Computed properties of TaTiN2 (P31m)

TaTiN2 was derived from TaNbN2 (P31m; itself made from TaN by substitution) by replacing Nb by Ti.

Method
Structure relaxed by PBEsol in a DFT program. Relaxed separately: the hybrid HSE06.

Computing times, on virtual CPUs of a shared AMD EPYC server
Method | k-points | One run
PBEsol | 7×7×5 | 35 s on 1 CPU
r2SCAN | 7×7×5 | 56 s on 1 CPU
HSE06 | 7×7×5 | 73 s on 4 CPUs
HISS | 7×7×5 | 88 s on 4 CPUs
PBEsol+DMFT (w2dynamics) | 8×8×6 | not given
One run is the wall time to compute the 12-atom cell from scratch, at fixed geometry with those k-points, plus any analysis of its bands, orbitals and charges, which differs between methods. DMFT's k-points and times are for primitive cells, which can have fewer atoms, and one run covers its bands and all the iterations of its loop.

The resistivity is only the part that phonons cause in a perfect, ordered crystal, by the Boltzmann equation with harmonic phonons and no thermal expansion. In tests, half of 74 compounds measured 1.1 to 2 times r2SCAN's value, or 1.2 to 2.1 times PBEsol's, in part from their defects. A quarter measured more, carbides often several times as much, and a few about a third less than was computed. Spin-orbit coupling is left out, and can matter with Ta: in tests with Ta, W, Re, Ir and Pt, leaving it out put the resistivity 4 to 36% low. With a mean free path under about 3 nm a real metal's resistivity begins to saturate. That is left out, and may be why PBEsol puts titanium's and vanadium's about 25% high. Vanadium's is 60% high in r2SCAN, which makes its coupling too strong. The mean over directions is the inverse of the mean conductivity, and is near a polycrystal's value. HSE06 tends to make a metal's bands too wide and its moments too large, so a GGA is often nearer to measurement.

Structure
Trigonal, P31m (No. 157), with a = 5.113 Å, c = 5.700 Å
N 3c (0, 0.3935, 0.996), 3c (0, 0.3896, 0.504)
Ti 1a (0, 0, 0.496), 2b (1/3, 2/3, 0.747)
Ta 1a (0, 0, 0.004), 2b (1/3, 2/3, 0.253)

Stability
At 0 K, PBEsol finds no imaginary vibration in a supercell of 96 atoms.

Properties
Property | Method and value
Formation energy (eV/atom) | PBEsol gives −1.471, HSE06 gives −1.420
Volume per atom (Å³) | PBEsol gives 10.75, HSE06 gives 10.80
Resistivity from phonons at 300 K (mean over directions), in μΩ cm | PBEsol gives 60.1
Bulk modulus (GPa) | PBEsol gives 282

It has no band gap in PBEsol, and the states at the Fermi level are mainly Ti d and Ta d. It has none in HSE06 or HISS either. r2SCAN in a DFT program disagrees on the resistivity from phonons at 300 K (mean over directions), giving 84.4 μΩ cm. Dynamical mean-field theory (PBEsol+DMFT in w2dynamics; U = 4.6 eV and J = 0.57 eV on Ti d; a static U of 6 eV on N p) describes the paramagnet at 600 K. Such results depend on U and J, and some true Mott insulators stay metals. The paramagnet is a Fermi liquid. It has a mass enhancement of 1.1 and no large unscreened d moment.